TiZrGe (Pmm2)

This crystal was built from TiNbGe (Pmm2) by replacing Nb by Zr.

Our DFT code relaxed the cell in r2SCAN, with our DFT code's soft PAW datasets, plane waves to 500 eV, Gaussian smearing of 0.1 eV. A copy was also relaxed with PBEsol (our DFT code).

Computing times, on virtual CPUs of a shared AMD EPYC server
Method | k-points | One run
r2SCAN (our DFT code) | 10×9×5 | 84 s on 1 CPU
PBEsol (our DFT code) | 10×9×5 | 51 s on 1 CPU
rSCAN (VASP) | 10×9×5 | not given
TASK (VASP) | 10×9×5 | not given
HSE06 (our DFT code) | 8×7×4 | 90 s on 4 CPUs
HISS (our DFT code) | 8×7×4 | 1.8 min on 4 CPUs
One run is the wall time to compute the 6-atom cell from scratch, at fixed geometry with those k-points, plus any analysis of its bands, orbitals and charges, which differs between methods.

The plasma energy is the unscreened one, from the bands' slopes on the Fermi surface, which was sampled on a fine grid of its own, and not on the k-mesh. It is not the plasmon's energy, which is shifted by transitions between bands. Among metals that have been measured, Drude fits to optical data mostly come within 10% of such values for simple and noble metals. They are up to about 40% lower for transition metals and their compounds, and lower still for strongly correlated ones. The mean over directions is a root mean square. The resistivity is only the part that phonons cause in a perfect, ordered crystal, by the Boltzmann equation with harmonic phonons and no thermal expansion. In tests, half of 74 compounds measured 1.1 to 2 times r2SCAN's value, or 1.2 to 2.1 times PBEsol's, in part from their defects. A quarter measured more, carbides often several times as much, and a few about a third less than was computed. The mean over directions is the inverse of the mean conductivity, and is near a polycrystal's value.

data_TiZrGe
_symmetry_space_group_name_H-M 'Pmm2'
_symmetry_Int_Tables_number 25
_cell_length_a 3.818
_cell_length_b 3.864
_cell_length_c 7.46
_cell_angle_alpha 90
_cell_angle_beta 90
_cell_angle_gamma 90
loop_
_atom_site_label
_atom_site_fract_x
_atom_site_fract_y
_atom_site_fract_z
Ti1 0 0 0.9914
Ti2 0 0.5 0.6371
Ge1 0 0 0.3595
Ge2 0.5 0.5 0.9089
Zr1 0.5 0 0.6393
Zr2 0.5 0.5 0.2732

Property | r2SCAN | PBEsol
Formation energy (eV/atom) | −0.653 | −0.661
Volume per atom (Å³) | 18.34 | 17.80
Resistivity from phonons at 300 K (mean over directions), in μΩ cm | 54.2 | 45.9
Drude plasma energy (mean over directions), in eV | 3.47 | 3.45

It has no band gap in r2SCAN, and the states at the Fermi level are mainly Ti d and Zr d. It has none in HSE06 or HISS either.

At 0 K, r2SCAN finds no imaginary vibration in a supercell of 192 atoms.